Crystal record: GdWB4 (Pbam)

The starting structure is that of ErVB4 (Pbam), with Er replaced by Gd, and V replaced by W.

Method
VASP relaxed the atoms and the lattice in PBE+U, with PBE PAW potentials (B, Gd, W_sv), a 520 eV cutoff, Gaussian smearing of 0.1 eV, U = 6 eV on Gd f and 5×2×7 k-points along the computed cell's own vectors. The spins are collinear and spin–orbit coupling is left out, so no moment has an orbital part. An atom's moment is the part within a sphere round it, so the atoms' moments needn't add up to the cell's. In a test, a search of spin orders like the one below ended with antiparallel spins for three in four known antiferromagnets, and with parallel ones for seven in eight ferromagnets.

Computing times, on virtual CPUs of a shared server
Method | k-points | Work | Runs | Total CPU time
PBE+U (VASP) | 5×2×7 | 1 cell of 24 atoms, relaxed | 4 | 18 h
A total includes any relaxation, mostly from another method's geometry, and further runs for band edges, spin states, other properties or references, whose cells and meshes can differ.

The PBE+U formation energy is against the pure elements, each relaxed by the same method, and has no fitted corrections. In a test on known compounds, such values lay typically 0.05 eV per atom from measured enthalpies, and over 0.18 in one case of ten. It doesn't show whether the crystal is stable against other compounds.

Results
Property | Method and value
Net spin moment of the 24-atom cell | PBE+U gives 28.00 μB
Formation energy | PBE+U gives −0.549 eV/atom
Volume | PBE+U gives 10.83 Å³ per atom

In PBE+U the state given has parallel spins, and a gap at the computed k-points. Its spins started with sizes of 7 μB on Gd. The crystal was first relaxed from a start with parallel spins, and two other patterns of signs were then tried at that geometry. The first state is the one given. The nearest other had antiparallel spins that cancel, and lay within 1 meV per atom of Gd of it, above or below. So small a difference leaves the true order open. The relaxation kept the symmetry of the atoms and their starting spins. Any distortions of under 0.02 Å were then averaged out.

Structure
The crystal is orthorhombic, Pbam (No. 55), with a = 6.067 Å, b = 11.732 Å, c = 3.652 Å. These and the sites are of the conventional cell, and the computed one has 24 atoms.

Element | Site | Position | Spin moment in PBE+U (μB)
B | 4g | 0.2149, 0.1858, 0 | −0.02
B | 4g | 0.1350, 0.0322, 0 | −0.02
B | 4g | 0.0240, 0.3076, 0 | −0.02
B | 4g | 0.1131, 0.4532, 0 | −0.01
Gd | 4h | 0.3735, 0.3502, 1/2 | 6.86
W | 4h | 0.3701, 0.0840, 1/2 | −0.04